Relaxed structures: InGaNSb

Films of InGaNSb with (11-20) faces were cut to different thicknesses. Each has the bulk's composition, and bare surfaces. Indices refer to the conventional cell of the ordered crystal (R3m). The in-plane lattice was held at the bulk's, and all atoms relaxed.

The (11-20) surface of InGaNSb (R3m), 7.7 Å film, relaxed in PBEsol:
16
Lattice="6.9462 -0.0037 0 -2.1607 6.3583 0 0 0 18.8117" pbc="T T F"
Sb 5.963 0.753 5.785
Ga -0.641 3.151 6.798
N 0.979 4.054 6.975
In 1.384 6.143 7.041
Ga 0.273 0.252 8.102
N 2.128 0.795 8.388
In 2.003 3.031 8.535
Sb 4.659 4.062 8.578
Sb 5.74 0.883 10.234
In 0.923 6.21 10.276
N 1.048 3.974 10.424
Ga -0.807 3.431 10.709
N 2.059 0.875 11.836
In 2.464 2.964 11.77
Ga -1.721 6.33 12.014
Sb 4.883 3.932 13.027
